Orthorhombic Zn2PSb3 from first principles

Zn2PSb3 was built from Zn2PN3 (Cmc21) by replacing N by Sb.

r2SCAN: meta-GGA DFT (VASP), gave the structure
PBEsol: plane-wave DFT (GPAW), relaxed for itself
PET-OMAD-S: machine-learned potential, relaxed for itself
vdW-DF3-opt2: plane-wave DFT (Quantum ESPRESSO), at the r2SCAN geometry

Computing times, on virtual CPUs of a shared AMD EPYC server
Method | k-points | One run
r2SCAN (VASP) | 6×6×6 | not given
r2SCAN (GPAW) | 6×6×6 | 36 min on 8 CPUs
PBEsol (GPAW) | 6×6×6 | 14 min on 8 CPUs
vdW-DF3-opt2 (Quantum ESPRESSO) | 6×6×6 | not given
rSCAN (VASP) | 6×6×6 | not given
HSE06 (VASP) | 6×6×6 | not given
PET-OMAD-S | n/a | under 1 s on 1 CPU
One run is the wall time to compute the 12-atom cell from scratch, at fixed geometry with those k-points, plus any analysis of its bands, orbitals and charges, which differs between methods. HSE06 (VASP) takes its exact exchange from every second k-point along each axis.

The formation energy's elemental references include orthorhombic P. vdW-DF3-opt2 is a nonlocal van der Waals functional of the third generation, whose exchange and kernel were fitted together to molecular dimers. The density of states is a broadened average over interpolated bands, and can be 20% or more from the value at the Fermi level itself.

Property | Method and value
Formation energy (eV/atom) | r2SCAN gives 0.020, PBEsol gives 0.099, PET-OMAD-S gives 0.072
Volume per atom (Å³) | r2SCAN gives 27.41, PBEsol gives 26.76, PET-OMAD-S gives 26.78
Bulk modulus (GPa) | PET-OMAD-S gives 52
Density of states within 0.4 eV of E_F (states/eV per atom) | r2SCAN gives 0.16, PBEsol gives 0.23, vdW-DF3-opt2 gives 0.24

It has no band gap in r2SCAN.

At 0 K, PET-OMAD-S finds no imaginary vibration at the zone centre.

The crystal is orthorhombic, Cmc21 (No. 36), with a = 12.795 Å, b = 7.317 Å, c = 7.027 Å. Its sites are Sb 4a (0, 0.325, 0.370), 8b (0.3368, 0.322, 0.378); P 4a (0, 0.656, 0.493); Zn 8b (0.3321, 0.341, 0.005).